Relaxed structures: Ti2Ni2CuAl5

Films of Ti2Ni2CuAl5 with (100) faces were cut to different thicknesses. Each has the bulk's composition, and bare surfaces. Indices refer to the conventional cell of the ordered crystal (P4/mbm). The in-plane lattice was held at the bulk's, and all atoms relaxed.

Ti2Ni2CuAl5 (P4/mbm), relaxed in PBEsol:
{"group": "P4/mbm", "cell": {"a": 8.687, "c": 3.732}, "sites": [["Al", "2c", 0, 0.5, 0.5], ["Al", "8j", 0.0622, 0.2064, 0.5], ["Cu", "2a", 0, 0, 0], ["Ni", "4g", 0.1157, 0.3843, 0], ["Ti", "4g", 0.1815, 0.6815, 0]]}

The (100) surface of Ti2Ni2CuAl5 (P4/mbm), 4.3 Å film, relaxed in r2SCAN:
10
Lattice="8.695 0 0 0 3.7528 0 0 0 16.5862" pbc="T T F"
Al 7.954 1.876 6.784
Ni 3.347 0 7.094
Ti 6.06 0 7.336
Al 1.801 1.876 7.304
Cu 0 0 8.293
Al 4.347 1.876 8.293
Ti 2.635 0 9.25
Al 6.894 1.876 9.282
Ni 5.348 0 9.492
Al 0.741 1.876 9.802

The (100) surface of Ti2Ni2CuAl5 (P4/mbm), 4.3 Å film, relaxed in PBEsol:
10
Lattice="8.6874 0 0 0 3.7322 0 0 0 16.5862" pbc="T T F"
Al 7.921 1.866 6.744
Ni 3.342 0 7.081
Al 1.778 1.866 7.312
Ti 6.051 0 7.356
Cu 0 0 8.293
Al 4.344 1.866 8.293
Ti 2.637 0 9.23
Al 6.909 1.866 9.274
Ni 5.345 0 9.505
Al 0.767 1.866 9.842

The (100) surface of Ti2Ni2CuAl5 (P4/mbm), 8.7 Å film, relaxed in r2SCAN:
20
Lattice="8.695 0 0 0 3.7528 0 0 0 20.93" pbc="T T F"
Al 8.118 1.876 6.56
Ti 6.187 0 7.017
Ni 3.154 0 7.515
Al 1.749 1.876 7.79
Al 4.423 1.876 7.948
Cu 0.082 0 8.324
Al 6.892 1.876 8.927
Ni 5.265 0 9.286
Ti 2.745 0 9.875
Al 0.514 1.876 10.184
Al 4.861 1.876 10.746
Ti 7.092 0 11.055
Ni 0.917 0 11.644
Al 2.545 1.876 12.003
Cu 4.429 0 12.606
Al 0.075 1.876 12.982
Al 6.096 1.876 13.14
Ni 7.501 0 13.414
Ti 1.84 0 13.913
Al 3.771 1.876 14.37

The (100) surface of Ti2Ni2CuAl5 (P4/mbm), 8.7 Å film, relaxed in PBEsol:
20
Lattice="8.6874 0 0 0 3.7322 0 0 0 20.93" pbc="T T F"
Al 8.105 1.866 6.55
Ti 6.184 0 7.033
Ni 3.154 0 7.511
Al 1.742 1.866 7.783
Al 4.425 1.866 7.944
Cu 0.07 0 8.333
Al 6.892 1.866 8.934
Ni 5.262 0 9.289
Ti 2.743 0 9.869
Al 0.516 1.866 10.178
Al 4.859 1.866 10.752
Ti 7.087 0 11.061
Ni 0.918 0 11.641
Al 2.548 1.866 11.996
Cu 4.413 0 12.597
Al 0.081 1.866 12.986
Al 6.086 1.866 13.147
Ni 7.498 0 13.419
Ti 1.84 0 13.897
Al 3.761 1.866 14.38

The (100) surface of Ti2Ni2CuAl5 (P4/mbm), 13.0 Å film, relaxed in r2SCAN:
30
Lattice="8.695 0 0 0 3.7528 0 0 0 25.2738" pbc="T T F"
Al 8.128 1.876 6.532
Ti 6.215 0 7.021
Ni 3.207 0 7.509
Al 1.789 1.876 7.738
Al 4.451 1.876 8.009
Cu 0.135 0 8.256
Al 6.934 1.876 8.929
Ni 5.31 0 9.308
Ti 2.803 0 9.892
Al 0.602 1.876 10.105
Al 4.868 1.876 10.788
Ti 7.108 0 11.072
Ni 1.002 0 11.644
Al 2.558 1.876 12.116
Cu 4.347 0 12.637
Al 0 1.876 12.637
Al 6.137 1.876 13.157
Ni 7.693 0 13.629
Ti 1.587 0 14.202
Al 3.827 1.876 14.486
Al 8.092 1.876 15.169
Ti 5.892 0 15.382
Ni 3.385 0 15.966
Al 1.761 1.876 16.345
Cu 8.56 0 17.018
Al 4.244 1.876 17.265
Al 6.905 1.876 17.536
Ni 5.488 0 17.765
Ti 2.48 0 18.253
Al 0.567 1.876 18.742

The (100) surface of Ti2Ni2CuAl5 (P4/mbm), 13.0 Å film, relaxed in PBEsol:
30
Lattice="8.6874 0 0 0 3.7322 0 0 0 25.2738" pbc="T T F"
Al 8.112 1.866 6.523
Ti 6.209 0 7.038
Ni 3.209 0 7.51
Al 1.783 1.866 7.725
Al 4.453 1.866 8.012
Cu 0.119 0 8.272
Al 6.936 1.866 8.938
Ni 5.308 0 9.315
Ti 2.803 0 9.894
Al 0.607 1.866 10.1
Al 4.864 1.866 10.797
Ti 7.104 0 11.08
Ni 1.006 0 11.64
Al 2.56 1.866 12.114
Cu 4.344 0 12.637
Al 0 1.866 12.637
Al 6.127 1.866 13.159
Ni 7.681 0 13.634
Ti 1.584 0 14.194
Al 3.823 1.866 14.477
Al 8.08 1.866 15.174
Ti 5.884 0 15.38
Ni 3.379 0 15.959
Al 1.752 1.866 16.336
Cu 8.568 0 17.002
Al 4.234 1.866 17.262
Al 6.905 1.866 17.549
Ni 5.478 0 17.763
Ti 2.478 0 18.236
Al 0.575 1.866 18.751

The (100) surface of Ti2Ni2CuAl5 (P4/mbm), 17.4 Å film, relaxed in r2SCAN:
40
Lattice="8.695 0 0 0 3.7528 0 0 0 29.6176" pbc="T T F"
Al 8.119 1.876 6.537
Ti 6.198 0 7.013
Ni 3.196 0 7.496
Al 1.774 1.876 7.748
Al 4.432 1.876 8.007
Cu 0.105 0 8.259
Al 6.915 1.876 8.929
Ni 5.295 0 9.298
Ti 2.785 0 9.882
Al 0.577 1.876 10.114
Al 4.848 1.876 10.782
Ti 7.08 0 11.086
Ni 0.98 0 11.656
Al 2.529 1.876 12.098
Cu 4.325 0 12.593
Al 8.673 1.876 12.656
Al 6.119 1.876 13.154
Ni 7.668 0 13.658
Ti 1.545 0 14.242
Al 3.789 1.876 14.423
Al 8.137 1.876 15.195
Ti 5.893 0 15.376
Ni 3.32 0 15.96
Al 1.771 1.876 16.463
Cu 8.672 0 17.024
Al 4.326 1.876 16.961
Al 6.876 1.876 17.519
Ni 5.327 0 17.962
Ti 2.732 0 18.532
Al 0.5 1.876 18.836
Al 4.924 1.876 19.504
Ti 7.132 0 19.736
Ni 0.948 0 20.32
Al 2.568 1.876 20.688
Cu 4.452 0 21.359
Al 0.085 1.876 21.611
Al 6.122 1.876 21.87
Ni 7.543 0 22.122
Ti 1.85 0 22.605
Al 3.771 1.876 23.081

The (100) surface of Ti2Ni2CuAl5 (P4/mbm), 17.4 Å film, relaxed in PBEsol:
40
Lattice="8.6874 0 0 0 3.7322 0 0 0 29.6176" pbc="T T F"
Al 8.104 1.866 6.532
Ti 6.193 0 7.032
Ni 3.198 0 7.499
Al 1.769 1.866 7.74
Al 4.435 1.866 8.011
Cu 0.092 0 8.276
Al 6.916 1.866 8.94
Ni 5.293 0 9.308
Ti 2.784 0 9.886
Al 0.581 1.866 10.111
Al 4.844 1.866 10.793
Ti 7.074 0 11.094
Ni 0.982 0 11.655
Al 2.531 1.866 12.099
Cu 4.322 0 12.598
Al 8.664 1.866 12.657
Al 6.108 1.866 13.159
Ni 7.658 0 13.661
Ti 1.54 0 14.239
Al 3.783 1.866 14.419
Al 8.126 1.866 15.199
Ti 5.884 0 15.378
Ni 3.315 0 15.957
Al 1.765 1.866 16.458
Cu 8.666 0 17.019
Al 4.321 1.866 16.961
Al 6.875 1.866 17.519
Ni 5.326 0 17.963
Ti 2.73 0 18.524
Al 0.501 1.866 18.825
Al 4.925 1.866 19.507
Ti 7.127 0 19.732
Ni 0.949 0 20.31
Al 2.572 1.866 20.678
Cu 4.436 0 21.342
Al 0.091 1.866 21.606
Al 6.113 1.866 21.877
Ni 7.542 0 22.119
Ti 1.849 0 22.585
Al 3.761 1.866 23.085
